Crystal record: Mg4ZnSSe4 (P1)

Mg4ZnSSe4 was built from Zn5SSe4 (I-4; itself made from ZnSe by substitution) by replacing 80% of the Zn by Mg in an ordered pattern.

Method
PBEsol: plane-wave DFT (VASP), gave the structure
HSE06: hybrid DFT (VASP), at the PBEsol geometry

Computing times, on virtual CPUs of a shared Intel Xeon server
Method | k-points | One run
PBEsol (VASP) | 5×5×5 | 5 min on 1 CPU
HSE06 (VASP) | 3×3×3 | 3 min on 12 CPUs
One run is the wall time to compute the 10-atom cell from scratch, at fixed geometry with those k-points, plus any analysis of its bands, orbitals and charges, which differs between methods.

The formation energy's elemental references include the S8 molecule.

Structure
The crystal is triclinic (P1). Its primitive cell in JSON:
{"lattice_angstrom": [[-4.5914, 4.5932, 2.9203], [4.5808, -4.5921, 2.9018], [4.6087, 4.6094, -2.9185]], "species": ["S", "Mg", "Mg", "Mg", "Mg", "Zn", "Se", "Se", "Se", "Se"], "fractional": [[0.7441, 0.2342, 0.4983], [0.1853, 0.5834, 0.7885], [0.7963, 0.3916, 0.2123], [0.4096, 0.2011, 0.5938], [0.0007, 0.0044, 0.0023], [0.6068, 0.8156, 0.4031], [0.3507, 0.048, 0.8977], [0.9375, 0.8461, 0.3041], [0.5528, 0.6562, 0.6878], [0.1663, 0.4694, 0.1121]]}

Stability
At 0 K, PBEsol finds no imaginary vibration at the zone centre. Its PBEsol energy of mixing from Zn5SSe4 and Mg5SSe4 in the I-4 structure is +8 meV/atom.

Properties
Band gap (eV): PBEsol gives 2.37, HSE06 gives 3.54
Formation energy (eV/atom): PBEsol gives −1.132
Volume per atom (Å³): PBEsol gives 24.62
Bulk modulus (GPa): PBEsol gives 53

In PBEsol the gap is direct; the valence edge is mainly Se p; the conduction edge is mainly Se s and Mg s. AK13 in the program VASP disagrees on the band gap, giving 4.69 eV. The hybrid DSH in the program VASP has no result, as it needs a permittivity, and no sound one was reached.